Computed properties of TlGa3AlAs5 (R3m)

This crystal was built from InGa3AlP5 (R3m; itself made from GaP by substitution) by replacing In by Tl, then replacing P by As.

VASP relaxed the cell in r2SCAN, with PBE PAW potentials (Al, Ga_d, As, Tl_d), a 520 eV cutoff, Gaussian smearing of 0.02 eV. That geometry also served for the hybrid HSE06 (VASP). A copy was also relaxed with PBEsol (VASP) and the machine-learned potential PET-MAD-S 1.6+D3(BJ).

Computing times, on virtual CPUs of a shared Intel Xeon server
Method | k-points | One run
r2SCAN (VASP) | 7×7×7 | 5.6 min on 2 CPUs
PBEsol (VASP) | 7×7×7 | 2.5 min on 2 CPUs
SCAN (VASP) | 7×7×7 | 34 min on 2 CPUs
HSE06 (VASP) | 4×4×4 | 14 min on 16 CPUs
PET-MAD-S 1.6+D3(BJ) | n/a | under 1 s on 1 CPU
One run is the wall time to compute the 10-atom cell from scratch, at fixed geometry with those k-points, plus any analysis of its bands, orbitals and charges, which differs between methods.

Spin-orbit coupling is left out of the properties listed below, though the crystal holds Tl.

data_TlGa3AlAs5
_symmetry_space_group_name_H-M 'R3m'
_symmetry_Int_Tables_number 160
_cell_length_a 4.086
_cell_length_b 4.086
_cell_length_c 50.307
_cell_angle_alpha 90
_cell_angle_beta 90
_cell_angle_gamma 120
loop_
_atom_site_label
_atom_site_fract_x
_atom_site_fract_y
_atom_site_fract_z
Al1 0 0 0.0012
As1 0 0 0.9522
As2 0 0 0.5546
As3 0 0 0.1459
As4 0 0 0.748
As5 0 0 0.35
Ga1 0 0 0.6031
Ga2 0 0 0.7969
Ga3 0 0 0.3989
Tl1 0 0 0.1992

Al has 4 As at 2.46 to 2.48 Å; Tl has 4 As at 2.61 to 2.68 Å; Ga has 4 As at 2.44 to 2.49 Å.

Property | r2SCAN | HSE06 | PBEsol | PET-MAD-S 1.6+D3(BJ)
Band gap (eV) | 0.00 | 0.28 | 0.00 | n/a
Formation energy (eV/atom) | −0.353 | n/a | −0.212 | −0.340
Volume per atom (Å³) | 24.24 | n/a | 24.17 | 23.93
Bulk modulus (GPa) | n/a | n/a | n/a | 62

It has no band gap in r2SCAN.

At 0 K, PET-MAD-S 1.6+D3(BJ) finds no imaginary vibration in a supercell of 40 atoms.